Relaxed structures: AgLiS

Films of AgLiS with (100) faces were cut to different thicknesses. Each has the bulk's composition, and bare surfaces. The in-plane lattice was held at the bulk's, and all atoms relaxed.

AgLiS (Cmcm), relaxed in LDA (GPAW):
{"group": "Cmcm", "cell": {"a": 4.545, "b": 6.421, "c": 7.102}, "sites": [["Ag", "4a", 0, 0, 0], ["Li", "4c", 0, 0.3835, 0.75], ["S", "4c", 0, 0.24, 0.25]]}

The (100) surface of AgLiS (Cmcm), 4.5 Å film, relaxed in LDA (GPAW):
12
Lattice="7.0973 0 0 0 6.4228 0 0 0 15.2603" pbc="T T F"
S 1.774 1.725 6.327
Ag 0 3.211 6.257
Ag 3.549 3.211 6.257
S 5.323 4.698 6.327
Li 5.323 0.601 6.752
Li 1.774 5.822 6.752
Li 1.774 2.61 8.508
Li 5.323 3.813 8.508
S 5.323 1.486 8.934
S 1.774 4.937 8.934
Ag 0 0 9.004
Ag 3.549 0 9.004

The (100) surface of AgLiS (Cmcm), 6.8 Å film, relaxed in LDA (GPAW):
18
Lattice="7.0973 0 0 0 6.4228 0 0 0 17.5205" pbc="T T F"
Ag 0 3.211 6.408
Ag 3.549 3.211 6.408
S 1.774 1.707 6.46
S 5.323 4.715 6.46
Li 5.323 0.647 6.56
Li 1.774 5.776 6.56
Ag 0 0 8.76
Ag 3.549 0 8.76
S 5.323 1.537 8.76
Li 1.774 2.437 8.76
Li 5.323 3.986 8.76
S 1.774 4.885 8.76
Li 5.323 0.647 10.961
Li 1.774 5.776 10.961
S 1.774 1.707 11.061
Ag 0 3.211 11.113
Ag 3.549 3.211 11.113
S 5.323 4.715 11.061

The (100) surface of AgLiS (Cmcm), 9.0 Å film, relaxed in LDA (GPAW):
24
Lattice="7.0973 0 0 0 6.4228 0 0 0 19.7808" pbc="T T F"
Ag 0 3.211 6.325
Ag 3.549 3.211 6.325
S 1.774 1.715 6.366
S 5.323 4.708 6.366
Li 5.323 0.623 6.641
Li 1.774 5.8 6.641
Li 1.774 2.449 8.631
Li 5.323 3.974 8.631
S 5.323 1.541 8.83
S 1.774 4.881 8.83
Ag 0 0 8.885
Ag 3.549 0 8.885
Ag 0 3.211 10.896
Ag 3.549 3.211 10.896
S 1.774 1.67 10.951
S 5.323 4.753 10.951
Li 5.323 0.763 11.15
Li 1.774 5.66 11.15
Li 1.774 2.588 13.14
Li 5.323 3.834 13.14
S 5.323 1.497 13.415
S 1.774 4.926 13.415
Ag 0 0 13.456
Ag 3.549 0 13.456
